Relaxed structures: SrSnO3

One point defect at a time was put into SrSnO3: Sr vacancy; Sn vacancy. The perfect cell has 30 atoms. Its lattice was held, and the atoms relaxed.

A neutral Sr vacancy in SrSnO3 (Imma), 30-atom cell, spin-polarized, relaxed in PBEsol (VASP):
{"group": "Imm2", "cell": {"a": 8.055, "b": 17.153, "c": 5.773}, "sites": [["O", "2a", 0, 0, 0.3213], ["O", "2b", 0, 0.5, 0.6919], ["O", "4d", 0, 0.1712, 0.6882], ["O", "4d", 0, 0.3248, 0.3264], ["O", "8e", 0.201, 0.0824, 0.997], ["O", "8e", 0.2126, 0.2464, 0.0136], ["O", "8e", 0.2304, 0.4075, 0.9721], ["Sn", "4c", 0.2466, 0.5, 0.7464], ["Sn", "8e", 0.2462, 0.3356, 0.2536], ["Sr", "2a", 0, 0, 0.7548], ["Sr", "4d", 0, 0.1649, 0.2527], ["Sr", "4d", 0, 0.3295, 0.7594]]}

A neutral Sn vacancy in SrSnO3 (Imma), 30-atom cell, spin-polarized, relaxed in PBEsol (VASP):
{"group": "C2/m", "cell": {"a": 9.91, "b": 17.153, "c": 5.773, "beta": 125.63}, "sites": [["O", "4i", 0.2409, 0.5, 0.665], ["O", "8j", 0.0243, 0.0848, 0.7559], ["O", "8j", 0.0505, 0.4164, 0.8018], ["O", "8j", 0.052, 0.2501, 0.8083], ["O", "8j", 0.2479, 0.3341, 0.3294], ["Sn", "2d", 0, 0.5, 0.5], ["Sn", "4g", 0, 0.3341, 0], ["Sn", "4h", 0, 0.1746, 0.5], ["Sr", "4i", 0.2247, 0, 0.7265], ["Sr", "8j", 0.2321, 0.1518, 0.2261]]}
